Relaxed structures: Ag4CdGe2S7

In Ag4CdGe2S7, one S atom in 14 (site 2 of 7) was replaced by P, As or Se. All runs used one cell of 28 atoms, in which the atoms and the lattice relaxed.

P substituting for S (site 2 of 7) in Ag4CdGe2S7 (Cc), 1 in 14, spin-polarized, relaxed in HSE06:
28
Lattice="-0.0923 -6.8758 -0.0365 -8.8112 -3.5562 0.1057 0.7423 -0.0507 -10.7635" pbc="T T T"
Ag 0.018 -6.13 -10.477
Ag -4.244 -8.192 -10.175
S -7.12 -4.859 -9.983
S -3.748 -5.773 -9.094
Ag -0.559 -2.103 -9.135
S -0.329 -4.66 -8.477
Ge -5.629 -4.704 -8.34
S -5.065 -2.58 -8.018
Ge -2.038 -5.709 -7.487
S -1.435 -0.929 -7.083
Cd -7.023 -8.156 -6.943
S -6.453 -5.694 -6.532
Ag -3.345 -2.276 -6.11
S -2.63 -4.671 -5.677
Ag 0.289 -0.874 -5.219
Ag -4.688 -5.75 -4.673
S -7.44 -9.106 -4.606
S -4.124 -8.208 -3.783
Ag -0.897 -4.854 -3.803
S -0.555 -2.287 -3.243
Ge -5.97 -9.233 -2.934
S -5.364 -4.499 -2.503
Ge -2.27 -1.288 -2.198
P -1.779 -6.006 -1.885
Cd -7.363 -5.787 -1.566
S -6.83 -8.254 -1.159
Ag -3.527 -4.801 -0.62
S -2.848 -2.36 -0.368

P substituting for S (site 2 of 7) in Ag4CdGe2S7 (Cc), 1 in 14, spin-polarized, relaxed in PBEsol:
28
Lattice="-0.0226 -6.7751 0.0002 -8.7195 -3.4165 -0.0632 0.5096 0.0024 -10.4012" pbc="T T T"
Ag 0.425 -5.943 -10.382
Ag -4.374 -7.963 -9.862
S -7.229 -4.73 -9.709
S -3.808 -5.647 -8.94
Ag -0.729 -2.116 -8.839
S -0.327 -4.578 -8.365
Ge -5.682 -4.577 -8.111
S -5.129 -2.436 -7.777
Ge -2.049 -5.601 -7.355
S -1.543 -0.918 -6.856
Cd -7.12 -7.976 -6.814
S -6.488 -5.568 -6.277
Ag -3.487 -2.158 -5.915
S -2.658 -4.492 -5.558
Ag -8.468 -4.303 -5.203
Ag -4.615 -5.693 -4.641
S -7.568 -8.869 -4.487
S -4.118 -7.97 -3.69
Ag -1.102 -4.69 -3.663
S -0.628 -2.214 -3.184
Ge -5.984 -9.027 -2.907
S -5.412 -4.398 -2.58
Ge -2.283 -1.105 -2.099
Cd -7.405 -5.643 -1.665
P -1.776 -5.739 -1.639
S -6.768 -8.035 -1.064
Ag -3.709 -4.566 -0.764
S -2.84 -2.296 -0.309

P substituting for S (site 2 of 7) in Ag4CdGe2S7 (Cc), 1 in 14, spin-polarized, relaxed in r2SCAN:
28
Lattice="-0.0406 -6.8491 0.0108 -8.7649 -3.4767 -0.0346 0.5409 0.0198 -10.6005" pbc="T T T"
Ag 0.315 -6.074 -10.475
Ag -4.363 -8.031 -10.029
S -7.18 -4.83 -9.875
S -3.79 -5.679 -9.045
Ag -0.719 -2.065 -9.008
S -0.334 -4.599 -8.467
Ge -5.678 -4.628 -8.256
S -5.155 -2.49 -7.934
Ge -2.042 -5.614 -7.454
S -1.537 -0.853 -6.99
Cd -7.132 -8.05 -6.904
S -6.474 -5.613 -6.43
Ag -3.501 -2.12 -6.024
S -2.648 -4.507 -5.678
Ag -8.486 -4.305 -5.26
Ag -4.589 -5.783 -4.719
S -7.568 -8.906 -4.527
S -4.157 -8.099 -3.688
Ag -1.14 -4.763 -3.666
S -0.638 -2.21 -3.248
Ge -6.036 -9.14 -2.921
S -5.483 -4.443 -2.64
Ge -2.306 -1.185 -2.138
P -1.797 -5.898 -1.674
Cd -7.445 -5.76 -1.678
S -6.821 -8.174 -1.086
Ag -3.753 -4.661 -0.784
S -2.838 -2.361 -0.352

As substituting for S (site 2 of 7) in Ag4CdGe2S7 (Cc), 1 in 14, spin-polarized, relaxed in HSE06:
28
Lattice="-0.0667 -6.9007 0.004 -8.8431 -3.5365 0.0482 0.6497 0.0107 -10.7369" pbc="T T T"
Ag 0.255 -6.206 -10.394
Ag -4.348 -8.238 -10.156
S -7.16 -4.932 -9.94
S -3.787 -5.763 -9.087
Ag -0.628 -2.103 -9.1
S -0.344 -4.644 -8.471
Ge -5.668 -4.71 -8.31
S -5.158 -2.564 -8.016
Ge -2.055 -5.684 -7.489
S -1.493 -0.875 -7.081
Cd -7.116 -8.142 -6.94
S -6.481 -5.694 -6.497
Ag -3.411 -2.23 -6.14
S -2.691 -4.629 -5.7
Ag 0.303 -0.843 -5.283
Ag -4.664 -5.828 -4.671
S -7.54 -9.047 -4.585
Ag -0.979 -4.695 -3.829
S -4.153 -8.223 -3.749
S -0.589 -2.174 -3.251
Ge -6.037 -9.218 -2.948
S -5.489 -4.47 -2.589
Ge -2.312 -1.198 -2.181
As -1.788 -5.852 -1.727
Cd -7.45 -5.793 -1.624
S -6.858 -8.239 -1.152
Ag -3.874 -4.615 -0.613
S -2.825 -2.349 -0.369

As substituting for S (site 2 of 7) in Ag4CdGe2S7 (Cc), 1 in 14, spin-polarized, relaxed in PBEsol:
28
Lattice="-0.0331 -6.7853 0.0003 -8.7697 -3.4351 -0.0568 0.5201 0.0035 -10.4173" pbc="T T T"
Ag -8.26 -9.41 -10.415
Ag -4.389 -8.028 -9.903
S -7.271 -4.793 -9.69
S -3.846 -5.697 -8.936
Ag -0.729 -2.138 -8.818
S -0.347 -4.604 -8.367
Ge -5.712 -4.613 -8.105
S -5.167 -2.462 -7.806
Ge -2.073 -5.626 -7.358
S -1.56 -0.932 -6.852
Cd -7.163 -7.995 -6.838
S -6.515 -5.599 -6.267
Ag -3.518 -2.181 -5.954
S -2.715 -4.522 -5.569
Ag -8.51 -4.336 -5.221
Ag -4.65 -5.732 -4.606
S -7.59 -8.922 -4.519
Ag -1.032 -4.6 -3.795
S -4.147 -8.021 -3.708
S -0.618 -2.183 -3.184
Ge -6.025 -9.05 -2.917
S -5.458 -4.411 -2.566
Ge -2.302 -1.093 -2.111
Cd -7.455 -5.646 -1.651
As -1.792 -5.631 -1.645
S -6.805 -8.048 -1.078
Ag -3.858 -4.503 -0.666
S -2.819 -2.292 -0.309

As substituting for S (site 2 of 7) in Ag4CdGe2S7 (Cc), 1 in 14, spin-polarized, relaxed in r2SCAN:
28
Lattice="-0.0537 -6.8342 0.0162 -8.8111 -3.4861 -0.0064 0.5741 0.0291 -10.6642" pbc="T T T"
Ag 0.355 -6.104 -10.416
Ag -4.351 -8.073 -10.114
S -7.18 -4.888 -9.897
S -3.811 -5.704 -9.054
Ag -0.705 -2.018 -9.058
S -0.35 -4.567 -8.474
Ge -5.69 -4.635 -8.271
S -5.17 -2.487 -7.997
Ge -2.053 -5.598 -7.472
S -1.527 -0.852 -7.019
Cd -7.145 -8.022 -6.937
S -6.498 -5.591 -6.437
Ag -3.51 -2.108 -6.086
S -2.702 -4.508 -5.701
Ag 0.269 -0.81 -5.238
Ag -4.615 -5.811 -4.713
S -7.554 -8.907 -4.565
Ag -1.065 -4.709 -3.813
S -4.168 -8.124 -3.706
S -0.619 -2.179 -3.258
Ge -6.056 -9.14 -2.929
S -5.504 -4.46 -2.631
Ge -2.311 -1.171 -2.158
Cd -7.473 -5.765 -1.665
As -1.805 -5.765 -1.665
S -6.856 -8.187 -1.097
Ag -3.923 -4.601 -0.655
S -2.812 -2.366 -0.367

Se substituting for S (site 2 of 7) in Ag4CdGe2S7 (Cc), 1 in 14, relaxed in HSE06:
28
Lattice="-0.0071 -6.9274 -0.0007 -8.8434 -3.4729 0.03 0.6303 -0.0006 -10.6297" pbc="T T T"
Ag -8.16 -9.552 -10.456
Ag -4.305 -8.148 -10.016
S -7.186 -4.897 -9.834
S -3.802 -5.738 -8.987
Ag -0.645 -2.125 -8.985
S -0.319 -4.693 -8.499
Ge -5.678 -4.682 -8.217
S -5.185 -2.536 -7.915
Ge -2.017 -5.696 -7.45
S -1.524 -0.857 -7.006
Cd -7.128 -8.117 -6.942
S -6.494 -5.683 -6.414
Ag -3.429 -2.239 -6.06
S -2.621 -4.619 -5.656
Ag 0.298 -0.861 -5.229
S -7.486 -9.023 -4.568
Ag -4.629 -5.766 -4.642
Ag -0.913 -4.756 -3.796
S -4.105 -8.183 -3.706
S -0.618 -2.228 -3.213
Ge -6.001 -9.2 -2.928
S -5.516 -4.412 -2.575
Ge -2.331 -1.261 -2.15
Se -1.838 -5.976 -1.684
Cd -7.467 -5.736 -1.613
S -6.803 -8.178 -1.13
Ag -3.869 -4.654 -0.634
S -2.879 -2.331 -0.329

Se substituting for S (site 2 of 7) in Ag4CdGe2S7 (Cc), 1 in 14, relaxed in PBEsol:
28
Lattice="-0.0107 -6.8054 0.0013 -8.7692 -3.4164 -0.018 0.5665 0.0029 -10.3831" pbc="T T T"
Ag -8.111 -9.37 -10.287
Ag -4.317 -7.97 -9.845
S -7.24 -4.795 -9.636
S -3.828 -5.68 -8.844
Ag -0.698 -2.105 -8.775
S -0.335 -4.593 -8.362
Ge -5.685 -4.582 -8.047
S -5.132 -2.435 -7.766
Ge -2.035 -5.614 -7.298
Cd -7.112 -7.963 -6.841
S -1.541 -0.903 -6.815
S -6.503 -5.572 -6.219
Ag -3.471 -2.201 -5.922
S -2.646 -4.518 -5.496
Ag -8.488 -4.271 -5.148
Ag -4.617 -5.699 -4.587
S -7.493 -8.894 -4.511
S -4.098 -8.005 -3.687
Ag -0.925 -4.674 -3.74
S -0.599 -2.215 -3.198
Ge -5.978 -9.054 -2.882
S -5.436 -4.391 -2.539
Ge -2.308 -1.221 -2.122
Se -1.819 -5.81 -1.623
Cd -7.427 -5.634 -1.625
S -6.781 -8.04 -1.06
Ag -3.874 -4.556 -0.618
S -2.857 -2.308 -0.289

Se substituting for S (site 2 of 7) in Ag4CdGe2S7 (Cc), 1 in 14, relaxed in r2SCAN:
28
Lattice="-0.01 -6.8617 0.0028 -8.8228 -3.4437 0.0092 0.6019 0.0051 -10.5894" pbc="T T T"
Ag -8.165 -9.491 -10.424
Ag -4.283 -8.046 -10.023
S -7.197 -4.885 -9.805
S -3.818 -5.703 -8.956
Ag -0.692 -2.059 -8.951
S -0.336 -4.628 -8.496
Ge -5.692 -4.624 -8.191
S -5.174 -2.477 -7.921
Ge -2.023 -5.63 -7.424
Cd -7.134 -8.011 -6.955
S -1.537 -0.855 -6.952
S -6.509 -5.594 -6.368
Ag -3.499 -2.167 -6.028
S -2.628 -4.533 -5.639
Ag 0.275 -0.808 -5.188
Ag -4.606 -5.746 -4.668
S -7.467 -8.907 -4.567
Ag -0.936 -4.766 -3.803
S -4.103 -8.094 -3.695
S -0.613 -2.229 -3.234
Ge -5.997 -9.125 -2.919
S -5.493 -4.405 -2.594
Ge -2.31 -1.254 -2.149
Se -1.838 -5.902 -1.655
Cd -7.462 -5.703 -1.638
S -6.799 -8.131 -1.102
Ag -3.928 -4.644 -0.617
S -2.849 -2.352 -0.337
